Relaxed structures: Sn2GeSeTe2

In Sn2GeSeTe2, one Sn atom in 8 (next to 6 Te) was replaced by In, Sb or Bi. All runs used one cell of 24 atoms, in which the atoms and the lattice relaxed.

In substituting for Sn (next to 6 Te) in Sn2GeSeTe2 (P3m1), 1 in 8, relaxed in PBEsol (VASP):
{"group": "P3m1", "cell": {"a": 8.499, "c": 10.6}, "sites": [["Ge", "1b", "1/3", "2/3", 0.4891], ["Ge", "3d", 0.3339, 0.1669, 0.4941], ["In", "1a", 0, 0, 0.8259], ["Se", "1a", 0, 0, 0.3396], ["Se", "3d", 0.0001, 0.5001, 0.3392], ["Sn", "1c", "2/3", "1/3", 0.1896], ["Sn", "3d", 0.1667, 0.3335, 0.1973], ["Sn", "3d", 0.5003, 0.0005, 0.8356], ["Te", "1b", "1/3", "2/3", 0.0032], ["Te", "1c", "2/3", "1/3", 0.6383], ["Te", "3d", 0.1673, 0.3346, 0.6368], ["Te", "3d", 0.3328, 0.1664, 0.0018]]}

Sb substituting for Sn (next to 6 Te) in Sn2GeSeTe2 (P3m1), 1 in 8, relaxed in PBEsol (VASP):
{"group": "P3m1", "cell": {"a": 8.509, "c": 10.681}, "sites": [["Ge", "1b", "1/3", "2/3", 0.4953], ["Ge", "3d", 0.3349, 0.1675, 0.4947], ["Sb", "1a", 0, 0, 0.841], ["Se", "1a", 0, 0, 0.337], ["Se", "3d", 0.0003, 0.5002, 0.3379], ["Sn", "1c", "2/3", "1/3", 0.2009], ["Sn", "3d", 0.0039, 0.5019, 0.8321], ["Sn", "3d", 0.166, 0.332, 0.1981], ["Te", "1b", "1/3", "2/3", 0.999], ["Te", "1c", "2/3", "1/3", 0.6342], ["Te", "3d", 0.1652, 0.3304, 0.6366], ["Te", "3d", 0.3347, 0.1674, 0.9981]]}

Bi substituting for Sn (next to 6 Te) in Sn2GeSeTe2 (P3m1), 1 in 8, relaxed in PBEsol (VASP):
{"group": "P3m1", "cell": {"a": 8.527, "c": 10.71}, "sites": [["Bi", "1a", 0, 0, 0.8385], ["Ge", "1b", "1/3", "2/3", 0.4912], ["Ge", "3d", 0.3352, 0.1676, 0.4945], ["Se", "1a", 0, 0, 0.3364], ["Se", "3d", 0.0018, 0.5009, 0.3381], ["Sn", "1c", "2/3", "1/3", 0.2038], ["Sn", "3d", 0.0032, 0.5016, 0.8334], ["Sn", "3d", 0.1659, 0.3318, 0.1981], ["Te", "1b", "1/3", "2/3", 0.9991], ["Te", "1c", "2/3", "1/3", 0.6341], ["Te", "3d", 0.1664, 0.3328, 0.6344], ["Te", "3d", 0.3395, 0.1698, 0.0005]]}
